Crystal record: Al4PAs3 (P-4m2)

The starting structure is that of AlAs (F-43m), with 1/4 of the As replaced by P in one ordered arrangement.

The geometry is from PBEsol (VASP, 450 eV cutoff) under symmetry constraints. Single-point runs followed with the hybrid HSE06 (PySCF). Values from the machine-learned potential PET-MAD-S 1.6 follow a separate relaxation.

Computing times, on virtual CPUs of a shared server
Method | k-points | One run
PBEsol (VASP) | 7×7×3 | not given
r2SCAN (GPAW) | 7×7×3 | 64 s on 2 CPUs
HSE06 (PySCF) | 4×4×1 | not given
PET-MAD-S 1.6 | n/a | under 1 s on 1 CPU
One run is the wall time to compute the 8-atom cell from scratch, at fixed geometry with those k-points, plus any analysis of its bands, orbitals and charges, which differs between methods.

The formation energy's elemental references include orthorhombic P.

The crystal is tetragonal (P-4m2). Its primitive cell in JSON:
{"lattice_angstrom": [[3.9807, 0.0, 0.0], [0.0, 3.9807, 0.0], [0.0, 0.0, 11.2478]], "species": ["Al", "Al", "Al", "Al", "P", "As", "As", "As"], "fractional": [[0.0, 0.5, 0.1274], [0.5, 0.0, 0.3818], [0.0, 0.5, 0.6182], [0.5, 0.0, 0.8726], [0.0, 0.0, 0.5], [0.5, 0.5, 0.2546], [0.5, 0.5, 0.7454], [0.0, 0.0, 0.0]]}

At 0 K, PBEsol finds no imaginary vibration at the zone centre.

Band gap (eV): PBEsol gives 1.22, HSE06 gives 2.16
Formation energy (eV/atom): PBEsol gives −0.465, PET-MAD-S 1.6 gives −0.640
Volume per atom (Å³): PBEsol gives 22.28, PET-MAD-S 1.6 gives 22.31
Mean static permittivity: PBEsol gives 11.3
Bulk modulus (GPa): PBEsol gives 76, PET-MAD-S 1.6 gives 70

In PBEsol the gap is indirect; the valence edge is mainly As p; the conduction edge is mainly Al p and As s.